Relaxed structures: AgCuNiSn

Films of AgCuNiSn with (110) faces were cut to different thicknesses. Each has the bulk's composition, and bare surfaces. The in-plane lattice was held at the bulk's, and all atoms relaxed.

AgCuNiSn (F-43m), relaxed in PBE:
{"group": "F-43m", "cell": {"a": 6.275}, "sites": [["Ag", "4b", 0, 0, 0.5], ["Cu", "4c", 0.25, 0.25, 0.25], ["Ni", "4d", 0.25, 0.25, 0.75], ["Sn", "4a", 0, 0, 0]]}

The (110) surface of AgCuNiSn (F-43m), 4.4 Å film, relaxed in PBE:
8
Lattice="6.2751 0 0 0 4.4372 0 0 0 15.2186" pbc="T T F"
Ag 0.089 2.219 6.146
Sn 3.052 2.219 6.39
Cu 4.512 0 6.729
Ni 1.761 0 6.944
Ni 4.898 2.219 8.274
Cu 1.374 2.219 8.49
Sn 6.189 0 8.828
Ag 3.226 0 9.072

The (110) surface of AgCuNiSn (F-43m), 6.7 Å film, relaxed in PBE:
12
Lattice="6.2751 0 0 0 4.4372 0 0 0 17.4372" pbc="T T F"
Sn 3.09 2.219 6.335
Cu 4.652 0 6.515
Ag 0.002 2.219 6.48
Ni 1.618 0 6.704
Ag 3.216 0 8.719
Sn 6.235 0 8.719
Cu 1.693 2.219 8.719
Ni 4.647 2.219 8.719
Ni 1.618 0 10.733
Cu 4.652 0 10.922
Ag 0.002 2.219 10.957
Sn 3.09 2.219 11.102

The (110) surface of AgCuNiSn (F-43m), 8.9 Å film, relaxed in PBE:
16
Lattice="6.2751 0 0 0 4.4372 0 0 0 19.6558" pbc="T T F"
Sn 3.058 2.219 6.094
Ag 0.031 2.219 6.376
Ni 1.831 0 6.821
Cu 4.406 0 6.776
Cu 1.788 2.219 8.449
Ni 4.551 2.219 8.366
Sn 0.007 0 8.666
Ag 3.155 0 9.154
Ag 0.017 2.219 10.502
Sn 3.144 2.219 10.99
Cu 4.925 0 11.207
Ni 1.413 0 11.289
Ni 4.968 2.219 12.835
Cu 1.268 2.219 12.88
Ag 3.169 0 13.28
Sn 6.195 0 13.562
